Relaxed structures: Rh2CuAl3

In Rh2CuAl3, every Rh atom was replaced by Ru or Ag. Each began in the structure of Rh2CuAl3, and the atoms and the lattice relaxed within its symmetry.

Rh2CuAl3 (P4/mmm), relaxed in PBEsol (VASP):
{"group": "P4/mmm", "cell": {"a": 2.954, "c": 8.982}, "sites": [["Al", "1d", 0.5, 0.5, 0.5], ["Al", "2h", 0.5, 0.5, 0.1651], ["Cu", "1a", 0, 0, 0], ["Rh", "2g", 0, 0, 0.3311]]}

Rh2CuAl3 (P4/mmm), relaxed in vdW-DF3-opt1 (Quantum ESPRESSO):
{"group": "P4/mmm", "cell": {"a": 2.96, "c": 8.991}, "sites": [["Al", "1d", 0.5, 0.5, 0.5], ["Al", "2h", 0.5, 0.5, 0.1645], ["Cu", "1a", 0, 0, 0], ["Rh", "2g", 0, 0, 0.3308]]}

Rh2CuAl3 (P4/mmm), relaxed in optB88-vdW (SIESTA):
{"group": "P4/mmm", "cell": {"a": 3.0, "c": 9.132}, "sites": [["Al", "1d", 0.5, 0.5, 0.5], ["Al", "2h", 0.5, 0.5, 0.1653], ["Cu", "1a", 0, 0, 0], ["Rh", "2g", 0, 0, 0.3309]]}

Ru2CuAl3 (P4/mmm), relaxed in r2SCAN (VASP):
{"group": "P4/mmm", "cell": {"a": 3.037, "c": 8.586}, "sites": [["Al", "1d", 0.5, 0.5, 0.5], ["Al", "2h", 0.5, 0.5, 0.1738], ["Cu", "1a", 0, 0, 0], ["Ru", "2g", 0, 0, 0.3253]]}

Ru2CuAl3 (P4/mmm), relaxed in vdW-DF3-opt1 (Quantum ESPRESSO):
{"group": "P4/mmm", "cell": {"a": 3.039, "c": 8.563}, "sites": [["Al", "1d", 0.5, 0.5, 0.5], ["Al", "2h", 0.5, 0.5, 0.1728], ["Cu", "1a", 0, 0, 0], ["Ru", "2g", 0, 0, 0.3251]]}

Ru2CuAl3 (P4/mmm), relaxed in optB88-vdW (SIESTA):
{"group": "P4/mmm", "cell": {"a": 3.077, "c": 8.695}, "sites": [["Al", "1d", 0.5, 0.5, 0.5], ["Al", "2h", 0.5, 0.5, 0.173], ["Cu", "1a", 0, 0, 0], ["Ru", "2g", 0, 0, 0.3252]]}

Ag2CuAl3 (P4/mmm), relaxed in r2SCAN (VASP):
{"group": "P4/mmm", "cell": {"a": 2.825, "c": 11.541}, "sites": [["Ag", "2g", 0, 0, 0.3228], ["Al", "1d", 0.5, 0.5, 0.5], ["Al", "2h", 0.5, 0.5, 0.1427], ["Cu", "1a", 0, 0, 0]]}

Ag2CuAl3 (P4/mmm), relaxed in PBEsol (VASP):
{"group": "P4/mmm", "cell": {"a": 2.838, "c": 11.314}, "sites": [["Ag", "2g", 0, 0, 0.3239], ["Al", "1d", 0.5, 0.5, 0.5], ["Al", "2h", 0.5, 0.5, 0.145], ["Cu", "1a", 0, 0, 0]]}

Ag2CuAl3 (P4/mmm), relaxed in vdW-DF3-opt1 (Quantum ESPRESSO):
{"group": "P4/mmm", "cell": {"a": 2.842, "c": 11.397}, "sites": [["Ag", "2g", 0, 0, 0.3231], ["Al", "1d", 0.5, 0.5, 0.5], ["Al", "2h", 0.5, 0.5, 0.1437], ["Cu", "1a", 0, 0, 0]]}

Ag2CuAl3 (P4/mmm), relaxed in optB88-vdW (SIESTA):
{"group": "P4/mmm", "cell": {"a": 2.885, "c": 11.611}, "sites": [["Ag", "2g", 0, 0, 0.3223], ["Al", "1d", 0.5, 0.5, 0.5], ["Al", "2h", 0.5, 0.5, 0.1436], ["Cu", "1a", 0, 0, 0]]}

Ag2CuAl3 (P4/mmm), held on the lattice of Rh2CuAl3, relaxed in r2SCAN (VASP):
{"group": "P4/mmm", "cell": {"a": 2.96, "c": 8.983}, "sites": [["Ag", "2g", 0, 0, 0.3225], ["Al", "1d", 0.5, 0.5, 0.5], ["Al", "2h", 0.5, 0.5, 0.1473], ["Cu", "1a", 0, 0, 0]]}

Ag2CuAl3 (P4/mmm), held on the lattice of Rh2CuAl3, relaxed in PBEsol (VASP):
{"group": "P4/mmm", "cell": {"a": 2.954, "c": 8.982}, "sites": [["Ag", "2g", 0, 0, 0.3227], ["Al", "1d", 0.5, 0.5, 0.5], ["Al", "2h", 0.5, 0.5, 0.1478], ["Cu", "1a", 0, 0, 0]]}

Ag2CuAl3 (P4/mmm), held on the lattice of Rh2CuAl3, relaxed in vdW-DF3-opt1 (Quantum ESPRESSO):
{"group": "P4/mmm", "cell": {"a": 2.96, "c": 8.99}, "sites": [["Ag", "2g", 0, 0, 0.3225], ["Al", "1d", 0.5, 0.5, 0.5], ["Al", "2h", 0.5, 0.5, 0.1471], ["Cu", "1a", 0, 0, 0]]}

Ag2CuAl3 (P4/mmm), held on the lattice of Rh2CuAl3, relaxed in optB88-vdW (SIESTA):
{"group": "P4/mmm", "cell": {"a": 3.0, "c": 9.132}, "sites": [["Ag", "2g", 0, 0, 0.3225], ["Al", "1d", 0.5, 0.5, 0.5], ["Al", "2h", 0.5, 0.5, 0.1467], ["Cu", "1a", 0, 0, 0]]}
